Relaxed structures: Fe7CoB4

In Fe7CoB4, one Fe atom in 21 (site 2 of 5) was replaced by Cr, Mn or Cu. All runs used one cell of 36 atoms, in which the atoms and the lattice relaxed.

Fe7CoB4 (Amm2), spin-polarized, relaxed in r2SCAN:
{"group": "Amm2", "cell": {"a": 7.181, "b": 4.218, "c": 7.189}, "sites": [["B", "8f", 0.2494, 0.2416, 0.9994], ["Co", "2a", 0, 0, 0.9209], ["Fe", "2a", 0, 0, 0.5871], ["Fe", "2b", 0.5, 0, 0.0821], ["Fe", "2b", 0.5, 0, 0.4146], ["Fe", "4c", 0.1658, 0, 0.2518], ["Fe", "4c", 0.333, 0, 0.7471]]}

Fe7CoB4 (Amm2), spin-polarized, relaxed in HSE06:
{"group": "Amm2", "cell": {"a": 7.317, "b": 4.265, "c": 7.287}, "sites": [["B", "8f", 0.2503, 0.2446, 0.9996], ["Co", "2a", 0, 0, 0.9193], ["Fe", "2a", 0, 0, 0.5866], ["Fe", "2b", 0.5, 0, 0.0835], ["Fe", "2b", 0.5, 0, 0.4161], ["Fe", "4c", 0.1662, 0, 0.2495], ["Fe", "4c", 0.332, 0, 0.7485]]}

Cr substituting for Fe (site 2 of 5) in Fe7CoB4 (Amm2), 1 in 21, spin-polarized, relaxed in r2SCAN:
{"group": "Amm2", "cell": {"a": 7.191, "b": 12.659, "c": 7.189}, "sites": [["B", "8f", 0.2496, 0.247, 0.5001], ["B", "8f", 0.2499, 0.0852, 0.5013], ["B", "8f", 0.2511, 0.0789, 0.0003], ["Co", "2a", 0, 0, 0.0808], ["Co", "4d", 0, 0.1668, 0.5787], ["Cr", "2b", 0.5, 0, 0.9172], ["Fe", "2a", 0, 0, 0.4135], ["Fe", "2b", 0.5, 0, 0.5884], ["Fe", "4c", 0.1648, 0, 0.7473], ["Fe", "4c", 0.3324, 0, 0.2542], ["Fe", "4d", 0, 0.1661, 0.9137], ["Fe", "4e", 0.5, 0.1659, 0.4175], ["Fe", "4e", 0.5, 0.1672, 0.0835], ["Fe", "8f", 0.1662, 0.1668, 0.248], ["Fe", "8f", 0.3324, 0.1668, 0.7527]]}

Cr substituting for Fe (site 2 of 5) in Fe7CoB4 (Amm2), 1 in 21, spin-polarized, relaxed in PBEsol:
{"group": "Amm2", "cell": {"a": 7.048, "b": 12.424, "c": 7.046}, "sites": [["B", "8f", 0.2467, 0.0839, 0.0013], ["B", "8f", 0.25, 0.0839, 0.5004], ["B", "8f", 0.2502, 0.2492, 0.5007], ["Co", "2a", 0, 0, 0.0853], ["Co", "4d", 0, 0.1665, 0.5845], ["Cr", "2b", 0.5, 0, 0.9072], ["Fe", "2a", 0, 0, 0.4147], ["Fe", "2b", 0.5, 0, 0.5863], ["Fe", "4c", 0.165, 0, 0.7498], ["Fe", "4c", 0.334, 0, 0.2496], ["Fe", "4d", 0, 0.167, 0.914], ["Fe", "4e", 0.5, 0.1654, 0.0832], ["Fe", "4e", 0.5, 0.1664, 0.4144], ["Fe", "8f", 0.1641, 0.1667, 0.2501], ["Fe", "8f", 0.3349, 0.1669, 0.7514]]}

Cr substituting for Fe (site 2 of 5) in Fe7CoB4 (Amm2), 1 in 21, spin-polarized, relaxed in HSE06:
{"group": "Amm2", "cell": {"a": 7.292, "b": 12.89, "c": 7.278}, "sites": [["B", "8f", 0.2495, 0.2421, 0.5006], ["B", "8f", 0.2505, 0.0859, 0.5009], ["B", "8f", 0.2547, 0.0747, 0.9994], ["Co", "2a", 0, 0, 0.0797], ["Co", "4d", 0, 0.1661, 0.5829], ["Cr", "2b", 0.5, 0, 0.9147], ["Fe", "2a", 0, 0, 0.4122], ["Fe", "2b", 0.5, 0, 0.5841], ["Fe", "4c", 0.1654, 0, 0.7476], ["Fe", "4c", 0.3327, 0, 0.2542], ["Fe", "4d", 0, 0.1668, 0.9163], ["Fe", "4e", 0.5, 0.166, 0.4156], ["Fe", "4e", 0.5, 0.1683, 0.0824], ["Fe", "8f", 0.1666, 0.1666, 0.2477], ["Fe", "8f", 0.3313, 0.1669, 0.7543]]}

Mn substituting for Fe (site 2 of 5) in Fe7CoB4 (Amm2), 1 in 21, spin-polarized, relaxed in r2SCAN:
{"group": "Amm2", "cell": {"a": 7.194, "b": 12.661, "c": 7.203}, "sites": [["B", "8f", 0.2492, 0.2471, 0.4992], ["B", "8f", 0.2493, 0.0857, 0.4995], ["B", "8f", 0.2496, 0.0807, 0.9991], ["Co", "2a", 0, 0, 0.9201], ["Co", "4d", 0, 0.1666, 0.4212], ["Fe", "2a", 0, 0, 0.5867], ["Fe", "2b", 0.5, 0, 0.4206], ["Fe", "4c", 0.1654, 0, 0.2513], ["Fe", "4c", 0.3322, 0, 0.7478], ["Fe", "4d", 0, 0.1666, 0.0862], ["Fe", "4e", 0.5, 0.1669, 0.5819], ["Fe", "4e", 0.5, 0.1678, 0.9138], ["Fe", "8f", 0.1657, 0.167, 0.7514], ["Fe", "8f", 0.3323, 0.1665, 0.2469], ["Mn", "2b", 0.5, 0, 0.0837]]}

Mn substituting for Fe (site 2 of 5) in Fe7CoB4 (Amm2), 1 in 21, spin-polarized, relaxed in PBEsol:
{"group": "Amm2", "cell": {"a": 7.035, "b": 12.423, "c": 7.046}, "sites": [["B", "8f", 0.2494, 0.0822, 0.9996], ["B", "8f", 0.2501, 0.2491, 0.4996], ["B", "8f", 0.2502, 0.0837, 0.4994], ["Co", "2a", 0, 0, 0.9151], ["Co", "4d", 0, 0.1666, 0.4158], ["Fe", "2a", 0, 0, 0.5854], ["Fe", "2b", 0.5, 0, 0.4126], ["Fe", "4c", 0.1643, 0, 0.2506], ["Fe", "4c", 0.3345, 0, 0.7489], ["Fe", "4d", 0, 0.1668, 0.0855], ["Fe", "4e", 0.5, 0.1658, 0.9172], ["Fe", "4e", 0.5, 0.1663, 0.5854], ["Fe", "8f", 0.1646, 0.1666, 0.7506], ["Fe", "8f", 0.3348, 0.1668, 0.2488], ["Mn", "2b", 0.5, 0, 0.0879]]}

Mn substituting for Fe (site 2 of 5) in Fe7CoB4 (Amm2), 1 in 21, spin-polarized, relaxed in HSE06:
{"group": "Amm2", "cell": {"a": 7.343, "b": 12.774, "c": 7.325}, "sites": [["B", "8f", 0.249, 0.0873, 0.499], ["B", "8f", 0.2494, 0.0858, 0.0003], ["B", "8f", 0.2497, 0.2497, 0.0009], ["Co", "2a", 0, 0, 0.0812], ["Co", "4d", 0, 0.1666, 0.5809], ["Fe", "2a", 0, 0, 0.4134], ["Fe", "2b", 0.5, 0, 0.5721], ["Fe", "4c", 0.1655, 0, 0.7502], ["Fe", "4c", 0.3316, 0, 0.2505], ["Fe", "4d", 0, 0.1669, 0.9135], ["Fe", "4e", 0.5, 0.1667, 0.0904], ["Fe", "4e", 0.5, 0.1693, 0.4196], ["Fe", "8f", 0.1651, 0.167, 0.2512], ["Fe", "8f", 0.3326, 0.1656, 0.751], ["Mn", "2b", 0.5, 0, 0.913]]}

Cu substituting for Fe (site 2 of 5) in Fe7CoB4 (Amm2), 1 in 21, spin-polarized, relaxed in r2SCAN:
{"group": "Amm2", "cell": {"a": 7.188, "b": 12.634, "c": 7.186}, "sites": [["B", "8f", 0.2467, 0.0863, 0.0021], ["B", "8f", 0.2488, 0.0859, 0.4993], ["B", "8f", 0.2492, 0.2492, 0.5015], ["Co", "2a", 0, 0, 0.0777], ["Co", "4d", 0, 0.1655, 0.581], ["Cu", "2b", 0.5, 0, 0.9155], ["Fe", "2a", 0, 0, 0.4122], ["Fe", "2b", 0.5, 0, 0.5791], ["Fe", "4c", 0.1654, 0, 0.7484], ["Fe", "4c", 0.3329, 0, 0.2499], ["Fe", "4d", 0, 0.1681, 0.9145], ["Fe", "4e", 0.5, 0.1666, 0.0856], ["Fe", "4e", 0.5, 0.1678, 0.4178], ["Fe", "8f", 0.1648, 0.1675, 0.2506], ["Fe", "8f", 0.334, 0.1659, 0.7517]]}

Cu substituting for Fe (site 2 of 5) in Fe7CoB4 (Amm2), 1 in 21, spin-polarized, relaxed in PBEsol:
{"group": "Amm2", "cell": {"a": 7.034, "b": 12.474, "c": 7.061}, "sites": [["B", "8f", 0.2458, 0.0856, 0.998], ["B", "8f", 0.2491, 0.085, 0.5006], ["B", "8f", 0.2501, 0.2493, 0.499], ["Co", "2a", 0, 0, 0.9158], ["Co", "4d", 0, 0.1671, 0.4155], ["Cu", "2b", 0.5, 0, 0.0885], ["Fe", "2a", 0, 0, 0.5838], ["Fe", "2b", 0.5, 0, 0.4232], ["Fe", "4c", 0.1637, 0, 0.2509], ["Fe", "4c", 0.3341, 0, 0.7501], ["Fe", "4d", 0, 0.1672, 0.0855], ["Fe", "4e", 0.5, 0.1667, 0.9151], ["Fe", "4e", 0.5, 0.1668, 0.5853], ["Fe", "8f", 0.1645, 0.1674, 0.7495], ["Fe", "8f", 0.3346, 0.1664, 0.2488]]}

Cu substituting for Fe (site 2 of 5) in Fe7CoB4 (Amm2), 1 in 21, spin-polarized, relaxed in HSE06:
{"group": "Amm2", "cell": {"a": 7.319, "b": 12.773, "c": 7.305}, "sites": [["B", "8f", 0.2476, 0.0901, 0.0007], ["B", "8f", 0.2496, 0.2477, 0.0007], ["B", "8f", 0.2496, 0.0836, 0.5002], ["Co", "2a", 0, 0, 0.0795], ["Co", "4d", 0, 0.1666, 0.5799], ["Cu", "2b", 0.5, 0, 0.9174], ["Fe", "2a", 0, 0, 0.4117], ["Fe", "2b", 0.5, 0, 0.5785], ["Fe", "4c", 0.166, 0, 0.7519], ["Fe", "4c", 0.3322, 0, 0.2495], ["Fe", "4d", 0, 0.1673, 0.9121], ["Fe", "4e", 0.5, 0.166, 0.0874], ["Fe", "4e", 0.5, 0.1686, 0.4186], ["Fe", "8f", 0.1663, 0.1666, 0.2526], ["Fe", "8f", 0.333, 0.1656, 0.7493]]}
